Computed properties of ZnFeTe2 (Pmmm)

This crystal was derived from CdMnTe2 (P4/mmm) by replacing Cd by Zn, then replacing Mn by Fe.

We optimised the atoms and lattice with plane-wave PBEsol in VASP, keeping the symmetry.

Computing times, on virtual CPUs of a shared server
Method | k-points | One run
PBEsol (VASP) | 10×6×6 | 3.6 min on 4 CPUs
One run is the wall time to compute the 8-atom cell from scratch, at fixed geometry with those k-points, plus any analysis of its bands, orbitals and charges, which differs between methods.

The density of states is a broadened average over interpolated bands, and can be 20% or more from the value at the Fermi level itself. Bulk ZnFeTe2 was computed with one antiparallel order, which can lower its symmetry. At its relaxed geometry under PBEsol, the parallel order ends about 110 meV per magnetic atom higher, and no other order was tried.

Method | Formation energy (eV/atom) | Volume per atom (Å³) | Density of states within 0.4 eV of E_F (states/eV per atom)
PBEsol | 0.085 | 21.17 | 0.91

It has no band gap in PBEsol, and the states at the Fermi level are mainly Fe d. Local-orbital PBE in the program CP2K has no result, as it didn't converge within the allowed steps.

The machine-learned potential MACE-MPA-0 relaxes the crystal into a higher symmetry, or very nearly so. In PBEsol it is unstable against its elements.

{"space_group": "Pmmm (No. 47)", "abc_angstrom": [3.8, 4.01, 5.555], "angles": [90, 90, 90], "sites": [["Fe", "1h", 0.5, 0.5, 0.5], ["Zn", "1a", 0, 0, 0], ["Te", "1c", 0, 0, 0.5], ["Te", "1f", 0.5, 0.5, 0]]}